NbRuNiSi3 (R3m)

NbRuNiSi3 was derived from WRuNiSi3 (R3m; itself made from NiSi2 by substitution) by replacing W by Nb.

Structure relaxed by r2SCAN in the program VASP. Relaxed separately: the machine-learned potential PET-OMat-S.

Computing times, on virtual CPUs of a shared AMD EPYC server
Method | k-points | One run
r2SCAN (VASP) | 11×11×11 | not given
r2SCAN (GPAW) | 11×11×11 | 10 min on 8 CPUs
PET-OMat-S | n/a | under 1 s on 1 CPU
One run is the wall time to compute the 6-atom cell from scratch, at fixed geometry with those k-points, plus any analysis of its bands, orbitals and charges, which differs between methods.

The properties listed below are for a state with no moment on Ni. The density of states is a broadened average over interpolated bands, and can be 20% or more from the value at the Fermi level itself.

data_NbRuNiSi3
_symmetry_space_group_name_H-M 'R3m'
_symmetry_Int_Tables_number 160
_cell_length_a 3.931
_cell_length_b 3.931
_cell_length_c 20.282
_cell_angle_alpha 90
_cell_angle_beta 90
_cell_angle_gamma 120
loop_
_atom_site_label
_atom_site_fract_x
_atom_site_fract_y
_atom_site_fract_z
Si1 0 0 0.3764
Si2 0 0 0.876
Si3 0 0 0.6198
Ni1 0 0 0.5029
Ru1 0 0 0.9993
Nb1 0 0 0.1255

Formation energy (eV/atom): r2SCAN gives −0.377, PET-OMat-S gives −0.353
Volume per atom (Å³): r2SCAN gives 15.08, PET-OMat-S gives 15.33
Bulk modulus (GPa): PET-OMat-S gives 166
Density of states at E_F (states/eV per atom): r2SCAN gives 0.41

It has no band gap in r2SCAN.

At 0 K, PET-OMat-S finds no imaginary vibration in a supercell of 24 atoms.